Relaxed structures: Sc2CoSi2

One point defect at a time was put into Sc2CoSi2: Si vacancy; Co-on-Si antisite; Sc vacancy. The perfect cell has 30 atoms. Its lattice was held, and the atoms relaxed.

Sc2CoSi2 (P4/mbm), relaxed in PBEsol:
{"group": "P4/mbm", "cell": {"a": 6.092, "c": 4.159}, "sites": [["Co", "2b", 0, 0, 0.5], ["Sc", "4g", 0.1717, 0.6717, 0], ["Si", "4h", 0.1403, 0.3597, 0.5]]}

Sc2CoSi2 (P4/mbm), relaxed in r2SCAN+rVV10:
{"group": "P4/mbm", "cell": {"a": 6.124, "c": 4.175}, "sites": [["Co", "2b", 0, 0, 0.5], ["Sc", "4g", 0.1722, 0.6722, 0], ["Si", "4h", 0.1396, 0.3604, 0.5]]}

A neutral Si vacancy in Sc2CoSi2 (P4/mbm), 30-atom cell, relaxed in r2SCAN:
29
Lattice="6.138 0 4.1829 0 6.138 4.1829 -6.138 -6.138 4.1829" pbc="T T T"
Co -3.058 -3.065 2.137
Co -0.007 0 2.058
Si 0.837 2.196 2.107
Sc 1.101 4.17 4.006
Sc -4.107 -5.02 4.204
Sc 1.065 -2.004 4.193
Sc -1.96 -1.046 4.167
Sc 2.006 1.044 4.181
Sc -1.075 1.994 4.248
Co 3.069 3.062 6.241
Si 2.189 5.258 6.219
Si -2.232 -5.301 6.276
Si 0.858 -3.92 6.283
Co -3.049 -3.169 6.253
Si -0.851 -2.211 6.283
Si 2.205 -0.864 6.327
Co 0.004 0.011 6.319
Si -2.316 0.753 6.281
Si 3.93 0.861 6.273
Si 0.872 2.247 6.25
Si -0.822 3.941 6.25
Si 5.265 3.906 6.29
Sc -1.066 2.003 8.299
Sc -1.054 -4.123 8.363
Sc -1.951 -1.038 8.387
Sc 2.023 1.109 8.35
Sc 4.113 5.075 8.364
Sc 1.112 -1.957 8.544
Co -0.1 0.02 10.436

A neutral Si vacancy in Sc2CoSi2 (P4/mbm), 30-atom cell, relaxed in PBEsol:
29
Lattice="6.0917 0 4.1593 0 6.0917 4.1593 -6.0917 -6.0917 4.1593" pbc="T T T"
Co -0.009 0 2.041
Co -3.031 -3.046 2.119
Si 0.831 2.17 2.098
Sc 1.099 4.145 3.968
Sc -1.955 -1.043 4.142
Sc -4.075 -4.988 4.182
Sc 1.053 -1.993 4.165
Sc 1.994 1.032 4.158
Sc -1.065 1.981 4.223
Si -2.209 -5.255 6.24
Si 0.86 -3.889 6.249
Co -3.028 -3.128 6.228
Si -0.843 -2.185 6.249
Si -2.302 0.744 6.243
Si 3.902 0.856 6.238
Si 0.869 2.225 6.212
Co 3.046 3.037 6.2
Si -0.82 3.915 6.212
Si 2.166 5.212 6.184
Si 2.177 -0.869 6.29
Co 0 0.014 6.278
Si 5.215 3.877 6.257
Sc -1.04 -4.086 8.316
Sc -1.942 -1.029 8.342
Sc 2.003 1.091 8.301
Sc -1.056 1.99 8.251
Sc 4.078 5.04 8.317
Sc 1.109 -1.937 8.518
Co -0.082 0.018 10.388

A neutral Si vacancy in Sc2CoSi2 (P4/mbm), 30-atom cell, relaxed in r2SCAN+rVV10:
29
Lattice="6.1239 0 4.1749 0 6.1239 4.1749 -6.1239 -6.1239 4.1749" pbc="T T T"
Co -3.05 -3.059 2.133
Co -0.007 0.001 2.055
Si 0.835 2.19 2.104
Sc 1.102 4.164 3.993
Sc -4.1 -5.01 4.196
Sc 1.062 -2 4.184
Sc -1.957 -1.046 4.159
Sc 2.001 1.041 4.173
Sc -1.073 1.989 4.241
Co -3.043 -3.155 6.241
Si 0.871 2.242 6.237
Co 3.063 3.055 6.23
Si -0.82 3.933 6.237
Si 2.183 5.245 6.207
Si -2.225 -5.287 6.264
Si 0.857 -3.91 6.271
Si -0.848 -2.205 6.271
Si 2.198 -0.864 6.315
Co 0.003 0.011 6.308
Si -2.316 0.746 6.269
Si 3.921 0.859 6.261
Si 5.252 3.897 6.279
Sc -1.051 -4.113 8.348
Sc 2.016 1.105 8.334
Sc -1.065 1.997 8.28
Sc 4.103 5.063 8.348
Sc -1.948 -1.038 8.371
Sc 1.113 -1.949 8.534
Co -0.093 0.019 10.415

A neutral Co-on-Si antisite in Sc2CoSi2 (P4/mbm), 30-atom cell, spin-polarized, relaxed in r2SCAN:
30
Lattice="6.138 0 4.1829 0 6.138 4.1829 -6.138 -6.138 4.1829" pbc="T T T"
Co 0.003 -0.003 2.147
Si 0.824 2.218 2.097
Sc -4.122 -5.082 4.197
Sc 1.055 -2.014 4.196
Sc -2.003 -1.042 4.175
Sc 2.021 1.061 4.179
Sc -1.054 2.015 4.225
Sc 1.071 4.14 4.156
Co 0.012 0.011 6.234
Si -2.212 -5.281 6.273
Si 0.854 -3.931 6.273
Co -3.098 -3.047 6.261
Si -0.862 -2.215 6.273
Co -3.954 -0.885 6.252
Si 2.231 -0.838 6.271
Si -2.29 0.779 6.284
Si 3.93 0.861 6.276
Si 0.86 2.236 6.272
Co 3.066 3.072 6.33
Si -0.833 3.929 6.272
Si 5.287 3.893 6.28
Si 2.222 5.291 6.282
Sc -1.062 2.007 8.333
Sc -1.047 -4.116 8.36
Sc 1.06 -2.009 8.371
Sc -2.013 -1.053 8.38
Sc 2.027 1.066 8.358
Sc 4.13 5.09 8.362
Co 0.022 -0.029 10.444
Co 3.08 3.081 10.417

A neutral Co-on-Si antisite in Sc2CoSi2 (P4/mbm), 30-atom cell, spin-polarized, relaxed in PBEsol:
30
Lattice="6.0917 0 4.1593 0 6.0917 4.1593 -6.0917 -6.0917 4.1593" pbc="T T T"
Co -0.002 -0.01 2.041
Co -3.03 -3.024 2.128
Si 0.824 2.176 2.08
Sc 1.058 4.104 4.096
Sc -4.09 -5.049 4.162
Sc 1.049 -1.996 4.181
Sc -1.988 -1.028 4.165
Sc 2.005 1.053 4.151
Sc -1.051 1.995 4.211
Si -2.206 -5.252 6.226
Si 0.87 -3.896 6.239
Co -3.053 -3.05 6.23
Si -0.85 -2.175 6.239
Co -3.903 -0.857 6.24
Si 2.204 -0.842 6.242
Si 3.914 0.869 6.24
Si 0.861 2.202 6.239
Co 3.036 3.044 6.201
Si -0.844 3.907 6.239
Si 5.222 3.87 6.239
Si 2.178 5.223 6.236
Co 0.022 0.016 6.287
Si -2.262 0.783 6.251
Sc -1.046 -4.092 8.285
Sc -2.003 -1.044 8.321
Sc 2.018 1.058 8.324
Sc -1.049 1.997 8.298
Sc 4.099 5.051 8.31
Sc 1.066 -1.98 8.358
Co -0.004 -0.007 10.389

A neutral Co-on-Si antisite in Sc2CoSi2 (P4/mbm), 30-atom cell, spin-polarized, relaxed in r2SCAN+rVV10:
30
Lattice="6.1239 0 4.1749 0 6.1239 4.1749 -6.1239 -6.1239 4.1749" pbc="T T T"
Co 0.003 -0.003 2.143
Si 0.824 2.212 2.093
Sc 1.069 4.131 4.148
Sc -4.113 -5.071 4.188
Sc 1.052 -2.009 4.188
Sc -2.001 -1.041 4.169
Sc 2.017 1.059 4.171
Sc -1.052 2.01 4.217
Co -3.944 -0.882 6.24
Co 0.011 0.011 6.221
Si -2.206 -5.268 6.261
Si 0.854 -3.922 6.261
Co -3.089 -3.041 6.251
Si -0.86 -2.208 6.261
Si 2.225 -0.837 6.259
Si -2.285 0.777 6.272
Si 3.922 0.86 6.264
Si 0.859 2.23 6.26
Co 3.059 3.065 6.318
Si -0.832 3.921 6.26
Si 5.274 3.886 6.268
Si 2.216 5.278 6.27
Sc -1.044 -4.106 8.344
Sc 2.021 1.061 8.344
Sc -1.059 2.002 8.317
Sc 4.121 5.079 8.345
Sc 1.058 -2.004 8.356
Sc -2.009 -1.051 8.362
Co 0.021 -0.027 10.426
Co 3.073 3.073 10.396

A neutral Sc vacancy in Sc2CoSi2 (P4/mbm), 30-atom cell, relaxed in r2SCAN:
29
Lattice="6.138 0 4.1829 0 6.138 4.1829 -6.138 -6.138 4.1829" pbc="T T T"
Co 0.009 0.021 2.045
Si 0.881 2.263 2.144
Sc 1.049 -2.02 4.086
Sc -4.037 -4.935 4.19
Sc -2.153 -1.183 4.163
Sc 1.998 1.028 4.204
Sc -1.086 1.983 4.186
Sc 1.077 4.146 4.253
Si 0.885 -3.873 6.235
Si -0.804 -2.184 6.235
Si -4.011 -0.942 6.248
Co -0.041 0.023 6.221
Co -3.046 3.028 6.221
Co 3.09 3.078 6.228
Si -2.169 -5.238 6.299
Si 2.085 -0.984 6.304
Si -2.264 0.805 6.252
Si 3.881 0.812 6.278
Si 0.863 2.216 6.261
Si -0.853 3.932 6.261
Si 5.332 3.95 6.327
Si 2.266 5.335 6.264
Co -3.025 -3.069 6.381
Sc 1.886 0.916 8.346
Sc -1.04 2.029 8.325
Sc -0.993 -4.062 8.4
Sc -1.866 -0.968 8.373
Sc 4.097 5.067 8.387
Co 0 0.044 10.564

A neutral Sc vacancy in Sc2CoSi2 (P4/mbm), 30-atom cell, relaxed in PBEsol:
29
Lattice="6.0917 0 4.1593 0 6.0917 4.1593 -6.0917 -6.0917 4.1593" pbc="T T T"
Co 0.011 0.025 2.044
Si 0.882 2.241 2.131
Sc 1.041 -2.005 4.068
Sc -2.129 -1.16 4.138
Sc -4.012 -4.908 4.165
Sc 1.989 1.019 4.182
Sc -1.072 1.974 4.165
Sc 1.068 4.114 4.225
Si 0.879 -3.851 6.2
Si -0.805 -2.167 6.2
Si -3.995 -0.949 6.194
Co -0.041 0.023 6.182
Si -2.249 0.797 6.214
Si 3.856 0.81 6.244
Si 0.864 2.199 6.226
Co -3.022 3.005 6.182
Co 3.07 3.057 6.203
Si -0.847 3.91 6.226
Si 2.245 5.29 6.228
Si -2.148 -5.194 6.264
Co -3.002 -3.045 6.34
Si 2.059 -0.987 6.285
Si 5.287 3.927 6.291
Sc -1.862 -0.967 8.324
Sc 1.886 0.917 8.298
Sc -1.032 2.014 8.273
Sc 4.065 5.035 8.342
Sc -0.985 -4.031 8.356
Co 0.001 0.044 10.5

A neutral Sc vacancy in Sc2CoSi2 (P4/mbm), 30-atom cell, relaxed in r2SCAN+rVV10:
29
Lattice="6.1239 0 4.1749 0 6.1239 4.1749 -6.1239 -6.1239 4.1749" pbc="T T T"
Co 0.01 0.022 2.038
Sc 1.046 -2.015 4.077
Sc -4.027 -4.922 4.182
Sc -2.149 -1.182 4.155
Sc 1.991 1.024 4.196
Sc -1.084 1.978 4.176
Sc 1.076 4.138 4.245
Si 0.884 -3.863 6.224
Si -0.801 -2.178 6.224
Si -4.005 -0.943 6.232
Co -0.041 0.024 6.208
Si -2.259 0.803 6.239
Si 0.862 2.212 6.249
Co -3.038 3.021 6.208
Co 3.084 3.072 6.213
Si -0.85 3.924 6.249
Si -2.163 -5.225 6.288
Si -5.242 -3.864 6.314
Si 2.076 -0.986 6.297
Si 3.871 0.809 6.266
Si 2.261 5.323 6.251
Co -3.016 -3.06 6.373
Sc 1.88 0.913 8.33
Sc -1.037 2.025 8.309
Sc -0.991 -4.053 8.386
Sc -1.86 -0.965 8.357
Sc 4.086 5.053 8.371
Si -0.802 -2.18 10.489
Co 0.001 0.046 10.548
